Relaxed structures: TiSi5C6

In TiSi5C6, every Ti atom was replaced by Ge, Zr or Hf. Each began in the structure of TiSi5C6, and the atoms and the lattice relaxed within its symmetry.

TiSi5C6 (P3m1), relaxed in PBEsol (VASP):
{"group": "P3m1", "cell": {"a": 3.116, "c": 15.365}, "sites": [["C", "1a", 0, 0, 0.3726], ["C", "1a", 0, 0, 0.8844], ["C", "1b", "1/3", "2/3", 0.0459], ["C", "1b", "1/3", "2/3", 0.6988], ["C", "1c", "2/3", "1/3", 0.2094], ["C", "1c", "2/3", "1/3", 0.5365], ["Si", "1a", 0, 0, 0.0055], ["Si", "1a", 0, 0, 0.4965], ["Si", "1b", "1/3", "2/3", 0.1696], ["Si", "1c", "2/3", "1/3", 0.333], ["Si", "1c", "2/3", "1/3", 0.6607], ["Ti", "1b", "1/3", "2/3", 0.8334]]}

GeSi5C6 (P3m1), relaxed in PBEsol (VASP):
{"group": "P3m1", "cell": {"a": 3.104, "c": 15.247}, "sites": [["C", "1a", 0, 0, 0.3735], ["C", "1a", 0, 0, 0.8796], ["C", "1b", "1/3", "2/3", 0.0441], ["C", "1b", "1/3", "2/3", 0.7032], ["C", "1c", "2/3", "1/3", 0.2089], ["C", "1c", "2/3", "1/3", 0.539], ["Ge", "1b", "1/3", "2/3", 0.8333], ["Si", "1a", 0, 0, 0.0032], ["Si", "1a", 0, 0, 0.4978], ["Si", "1b", "1/3", "2/3", 0.168], ["Si", "1c", "2/3", "1/3", 0.3328], ["Si", "1c", "2/3", "1/3", 0.663]]}

ZrSi5C6 (P3m1), unstable to distortion according to a learned potential, relaxed in PBEsol (VASP):
{"group": "P3m1", "cell": {"a": 3.15, "c": 15.713}, "sites": [["C", "1a", 0, 0, 0.3708], ["C", "1a", 0, 0, 0.8954], ["C", "1b", "1/3", "2/3", 0.0521], ["C", "1b", "1/3", "2/3", 0.6895], ["C", "1c", "2/3", "1/3", 0.2116], ["C", "1c", "2/3", "1/3", 0.5307], ["Si", "1a", 0, 0, 0.0133], ["Si", "1a", 0, 0, 0.4922], ["Si", "1b", "1/3", "2/3", 0.1732], ["Si", "1c", "2/3", "1/3", 0.3326], ["Si", "1c", "2/3", "1/3", 0.6523], ["Zr", "1b", "1/3", "2/3", 0.8324]]}

HfSi5C6 (P3m1), unstable to distortion according to a learned potential, relaxed in PBEsol (VASP):
{"group": "P3m1", "cell": {"a": 3.149, "c": 15.645}, "sites": [["C", "1a", 0, 0, 0.3711], ["C", "1a", 0, 0, 0.8936], ["C", "1b", "1/3", "2/3", 0.051], ["C", "1b", "1/3", "2/3", 0.6913], ["C", "1c", "2/3", "1/3", 0.2112], ["C", "1c", "2/3", "1/3", 0.5316], ["Hf", "1b", "1/3", "2/3", 0.8328], ["Si", "1a", 0, 0, 0.0119], ["Si", "1a", 0, 0, 0.4929], ["Si", "1b", "1/3", "2/3", 0.1725], ["Si", "1c", "2/3", "1/3", 0.3326], ["Si", "1c", "2/3", "1/3", 0.6537]]}

ZrSi5C6 (P3m1), held on the lattice of TiSi5C6, relaxed in PBEsol (VASP):
{"group": "P3m1", "cell": {"a": 3.116, "c": 15.365}, "sites": [["C", "1a", 0, 0, 0.3706], ["C", "1a", 0, 0, 0.8953], ["C", "1b", "1/3", "2/3", 0.0519], ["C", "1b", "1/3", "2/3", 0.6891], ["C", "1c", "2/3", "1/3", 0.2114], ["C", "1c", "2/3", "1/3", 0.5305], ["Si", "1a", 0, 0, 0.0137], ["Si", "1a", 0, 0, 0.4925], ["Si", "1b", "1/3", "2/3", 0.1735], ["Si", "1c", "2/3", "1/3", 0.333], ["Si", "1c", "2/3", "1/3", 0.6526], ["Zr", "1b", "1/3", "2/3", 0.832]]}
